Hexagonal LiCuPb from first principles

This crystal was derived from PrAuSn (P63/mmc) by replacing Sn by Pb, then replacing Pr by Li, then replacing Au by Cu.

Structure relaxed by PBE in the program VASP. Relaxed separately: the machine-learned potential MACE-MPA-0.

Computing times, on virtual CPUs of a shared server
Method | k-points | One run
PBE (VASP) | 8×8×6 | 74 s on 1 CPU
r2SCAN+D3(BJ) (VASP) | 8×8×6 | 4 min on 2 CPUs
MACE-MPA-0 | n/a | under 1 s on 1 CPU
One run is the wall time to compute the 6-atom cell from scratch, at fixed geometry with those k-points, plus any analysis of its bands, orbitals and charges, which differs between methods.

The density of states is a broadened average over interpolated bands, and can be 20% or more from the value at the Fermi level itself. In a related crystal, the density of states at E_F still moved on a denser k-mesh.

The crystal is hexagonal (P63/mmc). Its primitive cell in POSCAR format:
LiCuPb
1.0
2.3316 0 4.0385
2.3316 0 -4.0385
0 5.9915 0
Pb Li Cu
2 2 2
Direct
0.6667 0.3333 0.75
0.3333 0.6667 0.25
0 0 0.5
0 0 0
0.6667 0.3333 0.25
0.3333 0.6667 0.75

Property | PBE | MACE-MPA-0
Formation energy (eV/atom) | −0.090 | −0.073
Volume per atom (Å³) | 18.81 | 18.71
Bulk modulus (GPa) | n/a | 43
Density of states at E_F (states/eV per atom) | 0.29 | n/a
Highest phonon at Γ (cm⁻¹) | n/a | 273

It has no band gap in PBE. Local-orbital vdW-DF2 in the program SIESTA disagrees on the volume per atom, giving 21.25 Å³.

At 0 K, local-orbital vdW-DF2 in the program SIESTA finds no imaginary vibration at the zone centre.